Crystal record: Ga2B2SbP3 (Fmm2)

This crystal was built from InP (F-43m) by making a 2 + 2 superlattice of In and Ga (001) planes, then replacing In by B, then rearranging the Ga and B atoms into a pattern of space group Pmm2, then replacing 25% of the P by Sb in an ordered pattern.

The geometry is from PBE (VASP, 520 eV cutoff) under symmetry constraints. Values from the machine-learned potential PET-OMat-S follow a separate relaxation.

Computing times, on virtual CPUs of a shared server
Method | k-points | One run
PBE (VASP) | 8×8×8 | 2.9 min on 1 CPU
PET-OMat-S | n/a | under 1 s on 1 CPU
One run is the wall time to compute the 8-atom cell from scratch, at fixed geometry with those k-points, plus any analysis of its bands, orbitals and charges, which differs between methods.

The formation energy's elemental references include orthorhombic P.

The crystal is orthorhombic, Fmm2 (No. 42), with a = 7.187 Å, b = 7.321 Å, c = 10.682 Å. Its sites are Sb 4a (0, 0, 0.8917); P 4a (0, 0, 0.4007), 8b (1/4, 1/4, 0.1060); Ga 8d (0.226, 0, 0.2417); B 8c (0, 0.272, 0.0060). Ga has 3 P at 2.34 to 2.35 and 1 Sb at 2.54 Å; B has 3 P at 2.01 to 2.10 and 1 Sb at 2.34 Å.

At 0 K, PET-OMat-S finds no imaginary vibration in a supercell of 64 atoms. Its PBE energy of mixing from GaBP2 and GaBSb2 in the P-4m2 structure is +51 meV/atom.

Property | Method and value
Formation energy (eV/atom) | PBE gives −0.029, PET-OMat-S gives −0.034
Volume per atom (Å³) | PBE gives 17.56, PET-OMat-S gives 17.52
Bulk modulus (GPa) | PET-OMat-S gives 95

It has no band gap in PBE.